CrTiSiC3 (P3m1)

This crystal was modelled from WTiSiC3 (P3m1; itself made from SiC by substitution) by replacing W by Cr.

Our DFT code relaxed the cell in r2SCAN, with our DFT code's soft PAW datasets, plane waves to 500 eV, Gaussian smearing of 0.1 eV. That geometry also served for PBEsol+SOC (VASP). A copy was also relaxed with PBEsol (our DFT code).

Computing times, on virtual CPUs of a shared AMD EPYC server
Method | k-points | One run
r2SCAN (our DFT code) | 14×14×5 | 2.3 min on 1 CPU
PBEsol (our DFT code) | 14×14×5 | 80 s on 1 CPU
PBEsol+SOC (VASP) | 14×14×5 | not given
MS-PBEl (VASP) | 14×14×5 | not given
LAK (VASP) | 14×14×5 | not given
HSE06 (our DFT code) | 11×11×4 | 1.9 min on 6 CPUs
RPA@PBEsol (VASP) | n/a | not given
PBEsol+DMFT (w2dynamics) | 18×18×6 | not given
One run is the wall time to compute the 6-atom cell from scratch, at fixed geometry with those k-points, plus any analysis of its bands, orbitals and charges, which differs between methods. The RPA's time for a cell covers about twenty starts of its program, on the primitive cell and several k-meshes, which count as one run. DMFT's k-points and times are for primitive cells, which can have fewer atoms, and one run covers its bands and all the iterations of its loop.

r2SCAN tends to overstate a metal's moments. The formation energy's elemental references include diamond-cubic C. Bulk CrTiSiC3 was computed with parallel spins. At its relaxed geometry under PBEsol, the lower of two antiparallel starts ends within 15 meV per magnetic atom, so the true order is left open. That test may not hold for r2SCAN, which finds much larger moments.

The crystal is trigonal (P3m1). Its primitive cell in POSCAR format:
CrTiSiC3
1.0
3.1665 0 0
-1.5832 2.7422 0
0 0 7.9749
C Si Ti Cr
3 1 1 1
Direct
0 0 0.9824
0.6667 0.3333 0.6734
0.3333 0.6667 0.3468
0 0 0.7433
0.3333 0.6667 0.083
0.6667 0.3333 0.4211

Property | Method and value
Formation energy (eV/atom) | r2SCAN gives −0.021, PBEsol gives 0.133
Spin moment per atom (μB) | r2SCAN gives 0.33, PBEsol gives 0.28, PBEsol+SOC gives 0.30
Volume per atom (Å³) | r2SCAN gives 11.54, PBEsol gives 11.26
Bulk modulus (GPa) | r2SCAN gives 188, PBEsol gives 189

It has no band gap in r2SCAN, and the states at the Fermi level are mainly Cr d, Ti d and C p. Dynamical mean-field theory (PBEsol+DMFT in w2dynamics; U = 4.5 eV and J = 0.7 eV on Cr d; U = 3.7 eV and J = 0.57 eV on Ti d) describes the paramagnet at 600 K. Such results depend on U and J. The paramagnet is a bad metal, in which d electrons of Cr scatter too strongly to form quasiparticles, so it has no mass enhancement. It has unscreened d moments of up to 1.4 μB.

At 0 K, PBEsol finds no imaginary vibration at the zone centre. The RPA's numerical error is about 5 meV per atom in a crystal with a clear gap and 15 in one without (40 in a magnetic metal), or at times three times that, so it doesn't resolve smaller differences. Its formation energies count from magnetic elements whose own energies can be 0.1 to 0.2 eV per atom off. In RPA@PBEsol (VASP), at the r2SCAN geometry and so with some strain energy, this crystal's formation energy from the elements is 0.135 eV/atom.